Relaxed structures: Mg3TiRh4

In Mg3TiRh4, a fraction x of the Rh atoms was replaced by Co. Every composition used one cell of 16 atoms with 8 of these sites, and the atoms and the lattice relaxed.

Mg3TiCoRh3 (I212121), relaxed in PBEsol (VASP):
{"group": "I2_12_12_1", "cell": {"a": 6.068, "b": 6.072, "c": 12.248}, "sites": [["Co", "4c", 0, 0.25, 0.6332], ["Mg", "4a", 0.2489, 0.5, 0.75], ["Mg", "4b", 0.25, 0.0056, 0.5], ["Mg", "4b", 0.25, 0.4956, 0.5], ["Rh", "4c", 0, 0.25, 0.1276], ["Rh", "4c", 0, 0.25, 0.3704], ["Rh", "4c", 0, 0.25, 0.8709], ["Ti", "4a", 0.243, 0, 0.75]]}

Mg3TiCo2Rh2 (P-4m2), relaxed in r2SCAN (VASP):
{"group": "P-4m2", "cell": {"a": 4.268, "c": 6.093}, "sites": [["Co", "2g", 0, 0.5, 0.7399], ["Mg", "1a", 0, 0, 0], ["Mg", "1b", 0.5, 0.5, 0], ["Mg", "1d", 0, 0, 0.5], ["Rh", "2g", 0, 0.5, 0.2576], ["Ti", "1c", 0.5, 0.5, 0.5]]}

Mg3TiCo2Rh2 (P-4m2), relaxed in PBEsol (VASP):
{"group": "P-4m2", "cell": {"a": 4.252, "c": 6.083}, "sites": [["Co", "2g", 0, 0.5, 0.7372], ["Mg", "1a", 0, 0, 0], ["Mg", "1b", 0.5, 0.5, 0], ["Mg", "1d", 0, 0, 0.5], ["Rh", "2g", 0, 0.5, 0.259], ["Ti", "1c", 0.5, 0.5, 0.5]]}

Mg3TiCo3Rh (I212121), relaxed in PBEsol (VASP):
{"group": "I2_12_12_1", "cell": {"a": 5.952, "b": 5.955, "c": 12.046}, "sites": [["Co", "4c", 0, 0.25, 0.1325], ["Co", "4c", 0, 0.25, 0.6309], ["Co", "4c", 0, 0.25, 0.8663], ["Mg", "4a", 0.2479, 0.5, 0.75], ["Mg", "4b", 0.25, 0.0069, 0], ["Mg", "4b", 0.25, 0.4943, 0], ["Rh", "4c", 0, 0.25, 0.372], ["Ti", "4a", 0.2413, 0, 0.75]]}

Mg3TiCo4 (P4/mmm), relaxed in r2SCAN (VASP):
{"group": "P4/mmm", "cell": {"a": 4.175, "c": 5.973}, "sites": [["Co", "4i", 0, 0.5, 0.2611], ["Mg", "1a", 0, 0, 0], ["Mg", "1b", 0, 0, 0.5], ["Mg", "1c", 0.5, 0.5, 0], ["Ti", "1d", 0.5, 0.5, 0.5]]}

Mg3TiCo4 (P4/mmm), relaxed in PBEsol (VASP):
{"group": "P4/mmm", "cell": {"a": 4.162, "c": 5.967}, "sites": [["Co", "4i", 0, 0.5, 0.2639], ["Mg", "1a", 0, 0, 0], ["Mg", "1b", 0, 0, 0.5], ["Mg", "1c", 0.5, 0.5, 0], ["Ti", "1d", 0.5, 0.5, 0.5]]}
